Relaxed structures: PtNi3Si4

Shear strain was applied to PtNi3Si4 between [100] and [010]. The strain is the decrease of the right angle between them, in hundredths of a radian. Indices refer to the conventional cell of the ordered crystal (Cmc21). Only the atoms relaxed in the strained cells.

PtNi3Si4 (Cmc21), relaxed in r2SCAN (VASP):
{"group": "Cmc2_1", "cell": {"a": 6.771, "b": 11.441, "c": 5.269}, "sites": [["Ni", "4a", 0, 0.284, 0.9969], ["Ni", "8b", 0.2495, 0.0288, 0.5058], ["Pt", "4a", 0, 0.2222, 0.4995], ["Si", "4a", 0, 0.0833, 0.8336], ["Si", "4a", 0, 0.4264, 0.3057], ["Si", "8b", 0.2431, 0.1582, 0.1763]]}

PtNi3Si4 (Cmc21), relaxed in PBEsol (VASP):
{"group": "Cmc2_1", "cell": {"a": 6.772, "b": 11.358, "c": 5.26}, "sites": [["Ni", "4a", 0, 0.2848, 0.9948], ["Ni", "8b", 0.2494, 0.0297, 0.5079], ["Pt", "4a", 0, 0.2212, 0.4979], ["Si", "4a", 0, 0.0816, 0.833], ["Si", "4a", 0, 0.4273, 0.3062], ["Si", "8b", 0.2437, 0.1592, 0.1762]]}

PtNi3Si4 (Cmc21), +0.75% shear strain between [100] and [010], relaxed in r2SCAN (VASP):
{"group": "P2_1", "cell": {"a": 6.626, "b": 5.269, "c": 6.669, "beta": 118.76}, "sites": [["Ni", "2a", 0.2207, 0.9942, 0.278], ["Ni", "2a", 0.2785, 0.4941, 0.2207], ["Ni", "2a", 0.284, 0.0032, 0.7159], ["Pt", "2a", 0.2219, 0.5005, 0.7776], ["Si", "2a", 0.0836, 0.1664, 0.917], ["Si", "2a", 0.0856, 0.3239, 0.4018], ["Si", "2a", 0.4008, 0.8234, 0.0843], ["Si", "2a", 0.4258, 0.6944, 0.573]]}

PtNi3Si4 (Cmc21), +0.75% shear strain between [100] and [010], relaxed in PBEsol (VASP):
{"group": "P2_1", "cell": {"a": 6.59, "b": 5.26, "c": 6.634, "beta": 118.39}, "sites": [["Ni", "2a", 0.2197, 0.9922, 0.2789], ["Ni", "2a", 0.2794, 0.4921, 0.2197], ["Ni", "2a", 0.2847, 0.0052, 0.7151], ["Pt", "2a", 0.221, 0.5021, 0.7786], ["Si", "2a", 0.082, 0.167, 0.9188], ["Si", "2a", 0.0851, 0.324, 0.4035], ["Si", "2a", 0.4023, 0.8236, 0.0838], ["Si", "2a", 0.4267, 0.6938, 0.572]]}

PtNi3Si4 (Cmc21), +1.5% shear strain between [100] and [010], relaxed in r2SCAN (VASP):
{"group": "P2_1", "cell": {"a": 6.604, "b": 5.269, "c": 6.691, "beta": 118.77}, "sites": [["Ni", "2a", 0.2206, 0.9942, 0.2777], ["Ni", "2a", 0.2788, 0.4941, 0.2208], ["Ni", "2a", 0.2839, 0.0032, 0.7159], ["Pt", "2a", 0.2218, 0.5005, 0.7773], ["Si", "2a", 0.084, 0.1664, 0.9174], ["Si", "2a", 0.0862, 0.3241, 0.4024], ["Si", "2a", 0.4002, 0.8231, 0.0836], ["Si", "2a", 0.4252, 0.6944, 0.5724]]}

PtNi3Si4 (Cmc21), +1.5% shear strain between [100] and [010], relaxed in PBEsol (VASP):
{"group": "P2_1", "cell": {"a": 6.568, "b": 5.26, "c": 6.656, "beta": 118.4}, "sites": [["Ni", "2a", 0.2198, 0.9923, 0.2786], ["Ni", "2a", 0.2796, 0.492, 0.2197], ["Ni", "2a", 0.2845, 0.0052, 0.715], ["Pt", "2a", 0.2208, 0.5021, 0.7784], ["Si", "2a", 0.0824, 0.1671, 0.9192], ["Si", "2a", 0.0858, 0.3241, 0.404], ["Si", "2a", 0.4017, 0.8233, 0.083], ["Si", "2a", 0.426, 0.6939, 0.5714]]}

PtNi3Si4 (Cmc21), +2.25% shear strain between [100] and [010], relaxed in r2SCAN (VASP):
{"group": "P2_1", "cell": {"a": 6.582, "b": 5.269, "c": 6.713, "beta": 118.77}, "sites": [["Ni", "2a", 0.2206, 0.9943, 0.2773], ["Ni", "2a", 0.2791, 0.494, 0.2208], ["Ni", "2a", 0.2839, 0.0032, 0.7159], ["Pt", "2a", 0.2216, 0.5005, 0.7771], ["Si", "2a", 0.0844, 0.1665, 0.9177], ["Si", "2a", 0.0869, 0.3242, 0.4029], ["Si", "2a", 0.3996, 0.8229, 0.0829], ["Si", "2a", 0.4246, 0.6945, 0.5718]]}

PtNi3Si4 (Cmc21), +2.25% shear strain between [100] and [010], relaxed in PBEsol (VASP):
{"group": "P2_1", "cell": {"a": 6.547, "b": 5.26, "c": 6.678, "beta": 118.4}, "sites": [["Ni", "2a", 0.2198, 0.9923, 0.2783], ["Ni", "2a", 0.2798, 0.492, 0.2196], ["Ni", "2a", 0.2844, 0.0052, 0.7149], ["Pt", "2a", 0.2207, 0.5021, 0.7782], ["Si", "2a", 0.0829, 0.1671, 0.9196], ["Si", "2a", 0.0865, 0.3243, 0.4046], ["Si", "2a", 0.4011, 0.823, 0.0823], ["Si", "2a", 0.4254, 0.694, 0.5707]]}
